Relaxed structures: Zr5SiSb3

The amount of Sn in Zr5SiSb3 was varied, by putting it in place of one Sb atom in cells of 36 and 18 atoms. In each cell the atoms and the lattice relaxed.

Zr5SiSb3 (P63/mcm), relaxed in LDA (VASP):
{"group": "P6_3/mcm", "cell": {"a": 8.511, "c": 5.744}, "sites": [["Sb", "6g", 0, 0.3941, 0.75], ["Si", "2b", 0, 0, 0], ["Zr", "4d", "1/3", "2/3", 0], ["Zr", "6g", 0, 0.2609, 0.25]]}

Zr5SiSb3 (P63/mcm), relaxed in r2SCAN+rVV10 (VASP):
{"group": "P6_3/mcm", "cell": {"a": 8.627, "c": 5.819}, "sites": [["Sb", "6g", 0, 0.3952, 0.75], ["Si", "2b", 0, 0, 0], ["Zr", "4d", "1/3", "2/3", 0], ["Zr", "6g", 0, 0.26, 0.25]]}

Sn substituting for Sb in Zr5SiSb3 (P63/mcm), 8.33% Sn, relaxed in LDA (VASP):
{"group": "Amm2", "cell": {"a": 11.495, "b": 14.749, "c": 8.51}, "sites": [["Sb", "2a", 0, 0, 0.6063], ["Sb", "4c", 0.2524, 0, 0.3956], ["Sb", "4d", 0, 0.1969, 0.1966], ["Sb", "4e", 0.5, 0.1966, 0.1968], ["Sb", "8f", 0.2502, 0.197, 0.8026], ["Si", "4c", 0.1237, 0, 0.0005], ["Si", "4c", 0.3755, 0, 0.9986], ["Sn", "2b", 0.5, 0, 0.6074], ["Zr", "2a", 0, 0, 0.262], ["Zr", "2b", 0.5, 0, 0.2596], ["Zr", "4c", 0.2484, 0, 0.7404], ["Zr", "4d", 0, 0.1308, 0.8693], ["Zr", "4e", 0.5, 0.131, 0.8692], ["Zr", "8f", 0.125, 0.1665, 0.4995], ["Zr", "8f", 0.2498, 0.1299, 0.1303], ["Zr", "8f", 0.3753, 0.1671, 0.5001]]}

Sn substituting for Sb in Zr5SiSb3 (P63/mcm), 16.7% Sn, relaxed in LDA (VASP):
18
Lattice="0 0 5.75 8.5081 0 0 4.254 7.3764 0" pbc="T T T"
Si 8.501 0 0.022
Zr 4.251 2.463 0.004
Zr 8.505 4.913 0.004
Zr 2.22 0 1.437
Sn 5.172 0 1.437
Zr 7.394 1.94 1.437
Sb 1.671 2.898 1.437
Sb 5.925 4.478 1.437
Zr 3.139 5.437 1.437
Si 8.501 0 2.853
Zr 4.251 2.463 2.871
Zr 8.505 4.913 2.871
Sb 3.377 0 4.312
Zr 6.311 0 4.312
Zr 1.106 1.908 4.312
Sb 6.826 2.906 4.312
Sb 11.08 4.47 4.312
Zr 5.36 5.468 4.312

Sn substituting for Sb in Zr5SiSb3 (P63/mcm), 16.7% Sn, relaxed in r2SCAN+rVV10 (VASP):
18
Lattice="0 0 5.8296 8.6211 0 0 4.3105 7.4772 0" pbc="T T T"
Si 8.613 0 0.03
Zr 4.308 2.497 0.004
Zr 8.618 4.98 0.004
Zr 2.242 0 1.457
Sn 5.233 0 1.457
Zr 7.493 1.963 1.457
Sb 10.317 2.943 1.457
Sb 6.006 4.534 1.457
Zr 3.182 5.514 1.457
Si 8.613 0 2.885
Zr 4.308 2.497 2.911
Zr 8.618 4.98 2.911
Sb 3.436 0 4.372
Zr 6.41 0 4.372
Zr 1.115 1.923 4.372
Sb 6.912 2.955 4.372
Sb 11.222 4.522 4.372
Zr 5.426 5.554 4.372
